Relaxed structures: HFeO2

Hydrostatic pressure was applied to HFeO2. The atoms and the lattice relaxed at each pressure.

HFeO2 (P-1), spin-polarized, unstable to distortion according to a learned potential, relaxed in PBEsol (GPAW):
{"group": "P-1", "cell": {"a": 3.084, "b": 3.756, "c": 6.174, "alpha": 89.78, "beta": 75.55, "gamma": 89.12}, "sites": [["Fe", "2i", 0.3296, 0.75, 0.341], ["H", "1a", 0, 0, 0], ["H", "1c", 0, 0.5, 0], ["O", "2i", 0.0639, 0.2499, 0.8725], ["O", "2i", 0.2936, 0.25, 0.4125]]}

HFeO2 (P-1), at 2 GPa, spin-polarized, relaxed in PBEsol (GPAW):
{"group": "P-1", "cell": {"a": 3.067, "b": 3.751, "c": 6.133, "alpha": 89.77, "beta": 75.53, "gamma": 89.08}, "sites": [["Fe", "2i", 0.3295, 0.75, 0.341], ["H", "1a", 0, 0, 0], ["H", "1c", 0, 0.5, 0], ["O", "2i", 0.0638, 0.2499, 0.8727], ["O", "2i", 0.2944, 0.25, 0.4109]]}

HFeO2 (P-1), at 4 GPa, spin-polarized, relaxed in PBEsol (GPAW):
{"group": "P-1", "cell": {"a": 3.051, "b": 3.748, "c": 6.095, "alpha": 89.76, "beta": 75.52, "gamma": 89.04}, "sites": [["Fe", "2i", 0.3295, 0.75, 0.3411], ["H", "1a", 0, 0, 0], ["H", "1c", 0, 0.5, 0], ["O", "2i", 0.0638, 0.2499, 0.8729], ["O", "2i", 0.2952, 0.25, 0.4094]]}

HFeO2 (P-1), at 6 GPa, spin-polarized, relaxed in PBEsol (GPAW):
{"group": "P-1", "cell": {"a": 3.036, "b": 3.745, "c": 6.057, "alpha": 89.75, "beta": 75.5, "gamma": 89.0}, "sites": [["Fe", "2i", 0.3294, 0.75, 0.3412], ["H", "1a", 0, 0, 0], ["H", "1c", 0, 0.5, 0], ["O", "2i", 0.0637, 0.2499, 0.8731], ["O", "2i", 0.2959, 0.25, 0.4078]]}
